Relaxed structures: ScNbMnFe

The Sc and Nb atoms of ScNbMnFe were arranged in different patterns on the sites that they share. All patterns used one cell of 16 atoms with 8 of these sites, and the atoms and the lattice relaxed.

ScNbMnFe (P4/nmm), spin-polarized, relaxed in PBEsol (GPAW):
{"group": "P4/nmm", "origin": 2, "cell": {"a": 4.302, "c": 6.167}, "sites": [["Fe", "2c", 0.25, 0.25, 0.7352], ["Mn", "2c", 0.25, 0.25, 0.2718], ["Nb", "2b", 0.25, 0.75, 0.5], ["Sc", "2a", 0.25, 0.75, 0]]}
